Relaxed structures: CaMgBi

Films of CaMgBi with (100) faces were cut to different thicknesses. Each has the bulk's composition, and bare surfaces. Indices refer to the conventional cell of the ordered crystal (I4/mmm). The in-plane lattice was held at the bulk's, and all atoms relaxed.

CaMgBi (I4/mmm), relaxed in PBEsol:
{"group": "I4/mmm", "cell": {"a": 4.503, "c": 16.308}, "sites": [["Bi", "4e", 0, 0, 0.3656], ["Ca", "4e", 0, 0, 0.1663], ["Mg", "4c", 0, 0.5, 0]]}

The (100) surface of CaMgBi (I4/mmm), 4.5 Å film, relaxed in r2SCAN:
12
Lattice="16.4152 0 0 0 4.5418 0 0 0 15.2516" pbc="T T F"
Mg 0 0 6.546
Mg 8.208 0 6.525
Bi 2.099 2.271 6.539
Bi 14.316 2.271 6.539
Ca 5.367 2.271 6.642
Ca 11.048 2.271 6.642
Ca 2.841 0 8.61
Ca 13.574 0 8.61
Bi 6.108 0 8.713
Bi 10.307 0 8.713
Mg 0 2.271 8.727
Mg 8.208 2.271 8.705

The (100) surface of CaMgBi (I4/mmm), 4.5 Å film, relaxed in PBEsol:
12
Lattice="16.3078 0 0 0 4.5028 0 0 0 15.2516" pbc="T T F"
Mg 0 0 6.54
Mg 8.154 0 6.502
Bi 2.088 2.251 6.532
Bi 14.22 2.251 6.532
Ca 5.333 2.251 6.651
Ca 10.975 2.251 6.651
Ca 2.821 0 8.6
Ca 13.487 0 8.6
Bi 6.066 0 8.719
Bi 10.242 0 8.719
Mg 0 2.251 8.749
Mg 8.154 2.251 8.712

The (100) surface of CaMgBi (I4/mmm), 6.8 Å film, relaxed in r2SCAN:
18
Lattice="16.4152 0 0 0 4.5418 0 0 0 17.5032" pbc="T T F"
Mg 0 0 6.28
Bi 2.056 2.271 6.389
Bi 14.359 2.271 6.389
Mg 8.208 0 6.512
Ca 5.289 2.271 6.571
Ca 11.126 2.271 6.571
Ca 2.651 0 8.752
Bi 5.92 0 8.752
Bi 10.495 0 8.752
Ca 13.764 0 8.752
Mg 0 2.271 8.752
Mg 8.208 2.271 8.752
Ca 5.289 2.271 10.932
Ca 11.126 2.271 10.932
Mg 8.208 0 10.991
Bi 2.056 2.271 11.114
Bi 14.359 2.271 11.114
Mg 0 0 11.223

The (100) surface of CaMgBi (I4/mmm), 6.8 Å film, relaxed in PBEsol:
18
Lattice="16.3078 0 0 0 4.5028 0 0 0 17.5032" pbc="T T F"
Mg 0 0 6.29
Bi 2.043 2.251 6.395
Bi 14.265 2.251 6.395
Mg 8.154 0 6.495
Ca 5.259 2.251 6.585
Ca 11.049 2.251 6.585
Ca 2.645 0 8.752
Bi 5.874 0 8.752
Bi 10.434 0 8.752
Ca 13.663 0 8.752
Mg 0 2.251 8.752
Mg 8.154 2.251 8.752
Ca 5.259 2.251 10.918
Ca 11.049 2.251 10.918
Mg 8.154 0 11.008
Bi 2.043 2.251 11.108
Bi 14.265 2.251 11.108
Mg 0 0 11.213

The (100) surface of CaMgBi (I4/mmm), 9.0 Å film, relaxed in r2SCAN:
24
Lattice="16.4152 0 0 0 4.5418 0 0 0 19.7548" pbc="T T F"
Mg 0 0 6.373
Bi 2.098 2.271 6.359
Bi 14.317 2.271 6.359
Mg 8.208 0 6.544
Ca 5.313 2.271 6.562
Ca 11.102 2.271 6.562
Ca 2.698 0 8.65
Ca 13.717 0 8.65
Mg 0 2.271 8.559
Bi 6.013 0 8.689
Bi 10.402 0 8.689
Mg 8.208 2.271 8.952
Mg 0 0 10.803
Bi 2.195 2.271 11.066
Ca 5.51 2.271 11.105
Ca 10.905 2.271 11.105
Bi 14.221 2.271 11.066
Mg 8.208 0 11.196
Ca 2.894 0 13.193
Ca 13.521 0 13.193
Mg 0 2.271 13.21
Bi 6.109 0 13.395
Bi 10.306 0 13.395
Mg 8.208 2.271 13.382

The (100) surface of CaMgBi (I4/mmm), 9.0 Å film, relaxed in PBEsol:
24
Lattice="16.3078 0 0 0 4.5028 0 0 0 19.7548" pbc="T T F"
Mg 0 0 6.384
Bi 2.087 2.251 6.366
Bi 14.221 2.251 6.366
Mg 8.154 0 6.527
Ca 5.296 2.251 6.592
Ca 11.012 2.251 6.592
Mg 0 2.251 8.585
Ca 2.693 0 8.668
Bi 5.961 0 8.72
Bi 10.347 0 8.72
Ca 13.615 0 8.668
Mg 8.154 2.251 8.946
Mg 0 0 10.809
Bi 2.193 2.251 11.035
Bi 14.115 2.251 11.035
Ca 5.461 2.251 11.086
Ca 10.847 2.251 11.086
Mg 8.154 0 11.169
Ca 2.858 0 13.163
Ca 13.45 0 13.163
Mg 0 2.251 13.228
Bi 6.067 0 13.389
Bi 10.241 0 13.389
Mg 8.154 2.251 13.371
